Relaxed structures: MgZnO2

One point defect at a time was put into MgZnO2: O vacancy; Mg vacancy. The perfect cell has 32 atoms. Its lattice was held, and the atoms relaxed.

A neutral O vacancy in MgZnO2 (I41/amd), 32-atom cell, relaxed in r2SCAN (VASP):
31
Lattice="4.2279 4.2279 0 -4.2279 4.2279 0 0 4.2279 8.5161" pbc="T T T"
Mg -2.114 6.342 0.022
Mg 2.114 6.342 0.022
Zn 0 8.456 0.023
O -2.132 4.228 0.067
O 2.132 4.228 0.067
Zn 0 2.157 2.102
Mg -2.083 4.228 2.125
Mg 2.083 4.228 2.125
O -2.114 6.342 2.115
Zn 0 6.299 2.102
O 2.114 6.342 2.115
O 0 8.456 2.162
O 0 4.228 2.256
Mg 0 8.456 4.176
Mg 0 4.228 4.286
Zn -2.114 6.342 4.261
Zn 2.114 6.342 4.261
O 0 6.37 4.349
O -2.092 8.456 4.255
O 2.092 8.456 4.255
O 0 10.541 4.349
O 0 4.228 6.355
Mg 0 6.228 6.406
O -2.114 6.342 6.441
O 2.114 6.342 6.441
Zn -1.982 8.456 6.395
Zn 1.982 8.456 6.395
Mg 0 10.684 6.406
Zn 0 8.456 8.088
O 0 6.352 8.485
O 0 10.56 8.485

A neutral O vacancy in MgZnO2 (I41/amd), 32-atom cell, relaxed in PBEsol (VASP):
31
Lattice="4.2358 4.2358 0 -4.2358 4.2358 0 0 4.2358 8.5143" pbc="T T T"
Mg -2.118 6.354 0.022
Mg 2.118 6.354 0.022
Zn 0 8.472 0.021
O -2.142 4.236 0.061
O 2.142 4.236 0.061
Zn 0 2.16 2.1
Mg -2.087 4.236 2.125
Mg 2.087 4.236 2.125
Zn 0 6.311 2.1
O -2.118 6.354 2.12
O 2.118 6.354 2.12
O 0 4.236 2.249
O 0 8.472 2.155
Mg 0 8.472 4.18
Mg 0 4.236 4.286
Zn -2.118 6.354 4.259
O 0 6.383 4.341
Zn 2.118 6.354 4.259
O -2.096 8.472 4.262
O 2.096 8.472 4.262
O 0 10.56 4.341
O 0 4.236 6.362
Mg 0 6.243 6.402
O -2.118 6.354 6.434
O 2.118 6.354 6.434
Zn -1.989 8.472 6.399
Zn 1.989 8.472 6.399
Mg 0 10.7 6.402
Zn 0 8.472 8.085
O 0 6.372 8.488
O 0 10.571 8.488

A neutral Mg vacancy in MgZnO2 (I41/amd), 32-atom cell, spin-polarized, relaxed in r2SCAN (VASP):
{"group": "I-42m", "cell": {"a": 5.979, "c": 17.032}, "sites": [["Mg", "2b", 0, 0, 0.5], ["Mg", "4d", 0, 0.5, 0.25], ["Mg", "8i", 0.2455, 0.2455, 0.8776], ["O", "4e", 0, 0, 0.1352], ["O", "4e", 0, 0, 0.3727], ["O", "8h", 0, 0.5, 0.1265], ["O", "8i", 0.2372, 0.2372, 0.4981], ["O", "8i", 0.2493, 0.2493, 0.2521], ["Zn", "4c", 0, 0.5, 0], ["Zn", "4e", 0, 0, 0.2532], ["Zn", "8i", 0.2425, 0.2425, 0.1186]]}

A neutral Mg vacancy in MgZnO2 (I41/amd), 32-atom cell, spin-polarized, relaxed in PBEsol (VASP):
{"group": "I-42m", "cell": {"a": 5.99, "c": 17.029}, "sites": [["Mg", "2b", 0, 0, 0.5], ["Mg", "4d", 0, 0.5, 0.25], ["Mg", "8i", 0.245, 0.245, 0.8779], ["O", "4e", 0, 0, 0.1352], ["O", "4e", 0, 0, 0.3725], ["O", "8h", 0, 0.5, 0.1262], ["O", "8i", 0.2376, 0.2376, 0.4988], ["O", "8i", 0.2495, 0.2495, 0.2516], ["Zn", "4c", 0, 0.5, 0], ["Zn", "4e", 0, 0, 0.2531], ["Zn", "8i", 0.2429, 0.2429, 0.1193]]}
